Crystal record: Ta4CO (C2/m)

Ta4CO was built from Ta4CN (C2/m) by replacing N by O.

How was it computed?
The geometry is from r2SCAN (500 eV cutoff) under symmetry constraints. Values from the hybrid HSE06, PBEsol and the machine-learned potential SevenNet-0 follow a separate relaxation.

Computing times, on virtual CPUs of a shared Intel Xeon server
Method | k-points | One run
r2SCAN | 13×13×13 | 4.1 min on 2 CPUs
PBEsol | 13×13×13 | 2 min on 2 CPUs
r2SCAN (second run) | 13×13×13 | 2.2 min on 4 CPUs
HISS | 11×11×11 | 4.2 min on 12 CPUs
HSE06 | 11×11×11 | 4 min on 12 CPUs
SevenNet-0 | n/a | under 1 s on 1 CPU
One run is the wall time to compute the 6-atom cell from scratch, at fixed geometry with those k-points, plus any analysis of its bands, orbitals and charges, which differs between methods.

The formation energy's elemental references include diamond-cubic C. HSE06 tends to make a metal's bands too wide and its moments too large, so a GGA is often nearer to measurement. The density of states is a broadened average over interpolated bands, and can be 20% or more from the value at the Fermi level itself.

Where are the atoms?
data_Ta4CO
_symmetry_space_group_name_H-M 'C2/m'
_symmetry_Int_Tables_number 12
_cell_length_a 11.194
_cell_length_b 3.085
_cell_length_c 5.329
_cell_angle_alpha 90
_cell_angle_beta 117.15
_cell_angle_gamma 90
loop_
_atom_site_label
_atom_site_fract_x
_atom_site_fract_y
_atom_site_fract_z
C1 0 0 0
O1 0 0.5 0.5
Ta1 0.1335 0 0.4496
Ta2 0.3726 0 0.0397

What is known of its stability?
At 0 K, r2SCAN finds no imaginary vibration at the zone centre.

What does the calculation predict?
Property | r2SCAN | HSE06 | PBEsol | SevenNet-0
Formation energy (eV/atom) | −0.884 | −0.877 | −0.847 | −0.858
Volume per atom (Å³) | 13.65 | 13.57 | 13.45 | 14.01
Bulk modulus (GPa) | n/a | n/a | 265 | 250
Density of states at E_F (states/eV per atom) | 0.44 | 0.34 | 0.45 | n/a
Shear modulus (GPa) | n/a | n/a | 93 | 74
Debye temperature from elasticity (K) | n/a | n/a | 344 | 311
Highest phonon at Γ (cm⁻¹) | 653 | n/a | 671 | 613

It has no band gap in r2SCAN, and the states at the Fermi level are mainly Ta d. It has none in HISS or HSE06 either.